Computed properties of LiCH3Se3 (Pna21)

LiCH3Se3 was built from LiCH3O3 (Pna21) by replacing O by Se.

How was it computed?
We optimised the atoms and lattice with plane-wave r2SCAN+D3(BJ) in our DFT code, keeping the symmetry. We then ran the hybrid HSE06@PBE (GPAW) on the result. For comparison we relaxed it with PBE+D3(BJ) (our DFT code).

Computing times, on virtual CPUs of a shared Intel Xeon (Granite Rapids) server
Method | k-points | One run
r2SCAN+D3(BJ) (our DFT code) | 2×3×4 | 2.2 min on 6 CPUs
r2SCAN+D3(BJ) (VASP) | 2×3×4 | not given
PBE+D3(BJ) (our DFT code) | 2×3×4 | 3.2 min on 2 CPUs
r2SCAN+D4 (our DFT code) | 2×3×4 | 2.1 min on 2 CPUs
HSE06@PBE (GPAW) | 1×2×2 | not given
One run is the wall time to compute the 32-atom cell from scratch, at fixed geometry with those k-points, plus any analysis of its bands, orbitals and charges, which differs between methods.

An atom moved by 1.0 Å as the cell relaxed, so its bonds may not be those that it was built with. The formation energy's elemental references include diamond-cubic C. In PBE+D3(BJ), the conduction edge lies off the points of symmetry and was only roughly located, which at times puts the electron mass 10% or more off.

Where are the atoms?
Orthorhombic, Pna21 (No. 33), with a = 12.464 Å, b = 8.389 Å, c = 6.331 Å
H 4a (0.0212, 0.439, 0.815), 4a (0.0716, 0.632, 0.057), 4a (0.2718, 0.092, 0.163)
Li 4a (0.0775, 0.079, 0.758)
C 4a (0.2051, 0.071, 0.270)
Se 4a (0.0735, 0.112, 0.157), 4a (0.2419, 0.006, 0.532), 4a (0.0442, 0.362, 0.611)

Li has 4 Se at 2.54 to 2.59 Å.

What does the calculation predict?
Band gap (eV): r2SCAN+D3(BJ) gives 2.21, HSE06@PBE gives 2.98, PBE+D3(BJ) gives 1.88
Formation energy (eV/atom): r2SCAN+D3(BJ) gives −0.074, PBE+D3(BJ) gives −0.022
Volume per atom (Å³): r2SCAN+D3(BJ) gives 20.69, PBE+D3(BJ) gives 20.08
Harmonic-mean electron mass (m_e): PBE+D3(BJ) gives 4.293

In r2SCAN+D3(BJ) the gap is nearly direct; the valence edge is mainly Se p; the conduction edge is mainly C p and Se p. The machine-learned potential MACE-MPA-0+D3(BJ) has no result, as it relaxes the crystal to another structure.